Relaxed structures: Cu2PdSn

Films of Cu2PdSn with (010) faces were cut to different thicknesses. Each has the bulk's composition, and bare surfaces. Indices refer to the conventional cell of the ordered crystal (P21/m). The in-plane lattice was held at the bulk's, and all atoms relaxed.

Cu2PdSn (P21/m), relaxed in PBEsol (Quantum ESPRESSO):
{"group": "P2_1/m", "cell": {"a": 4.783, "b": 4.417, "c": 5.481, "beta": 91.36}, "sites": [["Cu", "2e", 0.152, 0.25, 0.0027], ["Cu", "2e", 0.3023, 0.75, 0.2417], ["Pd", "2e", 0.189, 0.25, 0.5014], ["Sn", "2e", 0.3321, 0.75, 0.757]]}

The (010) surface of Cu2PdSn (P21/m), 4.4 Å film, relaxed in r2SCAN (VASP):
8
Lattice="5.5346 0.0019 0 -0.1078 4.7975 0 0 0 15.2109" pbc="T T F"
Sn 4.086 1.513 6.302
Cu 1.241 1.525 6.561
Pd 2.657 3.838 6.572
Cu -0.043 3.972 6.612
Cu 5.47 0.827 8.599
Pd 2.77 0.961 8.639
Cu 4.186 3.275 8.65
Sn 1.341 3.287 8.908

The (010) surface of Cu2PdSn (P21/m), 4.4 Å film, relaxed in PBEsol (Quantum ESPRESSO):
8
Lattice="5.4814 -0.0029 0 -0.1109 4.7821 0 0 0 15.2109" pbc="T T F"
Sn 4.038 1.523 6.312
Cu 1.228 1.519 6.56
Pd 2.627 3.842 6.57
Cu -0.05 3.966 6.612
Cu 5.42 0.813 8.599
Pd 2.744 0.937 8.641
Cu 4.142 3.26 8.651
Sn 1.333 3.256 8.898

The (010) surface of Cu2PdSn (P21/m), 6.6 Å film, relaxed in r2SCAN (VASP):
12
Lattice="5.5346 0.0019 0 -0.1078 4.7975 0 0 0 17.4217" pbc="T T F"
Sn 4.089 1.556 6.299
Pd 2.699 3.893 6.513
Cu 1.268 1.491 6.573
Cu -0.076 4.045 6.602
Cu 5.467 0.795 8.711
Pd 2.806 0.916 8.711
Sn 1.333 3.251 8.711
Cu 4.17 3.267 8.711
Cu 1.268 1.491 10.849
Cu -0.076 4.045 10.82
Pd 2.699 3.893 10.909
Sn 4.089 1.556 11.122

The (010) surface of Cu2PdSn (P21/m), 6.6 Å film, relaxed in PBEsol (Quantum ESPRESSO):
12
Lattice="5.4814 -0.0029 0 -0.1109 4.7821 0 0 0 17.4217" pbc="T T F"
Sn 4.048 1.56 6.323
Pd 2.664 3.89 6.52
Cu 1.258 1.492 6.576
Cu -0.072 4.027 6.602
Cu 5.424 0.773 8.711
Pd 2.776 0.894 8.711
Sn 1.313 3.215 8.711
Cu 4.116 3.26 8.711
Cu 1.258 1.492 10.846
Cu -0.072 4.027 10.82
Pd 2.664 3.89 10.901
Sn 4.048 1.56 11.099

The (010) surface of Cu2PdSn (P21/m), 8.8 Å film, relaxed in r2SCAN (VASP):
16
Lattice="5.5346 0.0019 0 -0.1078 4.7975 0 0 0 19.6326" pbc="T T F"
Sn 4.104 1.554 6.289
Pd 2.679 3.883 6.51
Cu 1.25 1.476 6.57
Cu 5.422 4.003 6.585
Cu 5.496 0.752 8.705
Pd 2.779 0.916 8.677
Sn 1.295 3.227 8.709
Cu 4.126 3.317 8.723
Cu 1.301 1.482 10.91
Sn 4.131 1.572 10.924
Cu -0.069 4.048 10.928
Pd 2.648 3.883 10.955
Cu 0.005 0.797 13.048
Pd 2.748 0.916 13.122
Cu 4.177 3.323 13.063
Sn 1.323 3.245 13.344

The (010) surface of Cu2PdSn (P21/m), 8.8 Å film, relaxed in PBEsol (Quantum ESPRESSO):
16
Lattice="5.4814 -0.0029 0 -0.1109 4.7821 0 0 0 19.6326" pbc="T T F"
Sn 4.051 1.574 6.317
Pd 2.638 3.896 6.527
Cu 1.233 1.493 6.585
Cu 5.365 4.012 6.6
Cu 5.441 0.742 8.714
Pd 2.744 0.904 8.693
Sn 1.273 3.206 8.715
Cu 4.077 3.305 8.724
Cu 1.294 1.474 10.908
Sn 4.098 1.573 10.918
Pd 2.627 3.875 10.939
Cu -0.07 4.037 10.919
Cu 0.006 0.767 13.033
Cu 4.138 3.287 13.047
Pd 2.732 0.884 13.105
Sn 1.32 3.205 13.315
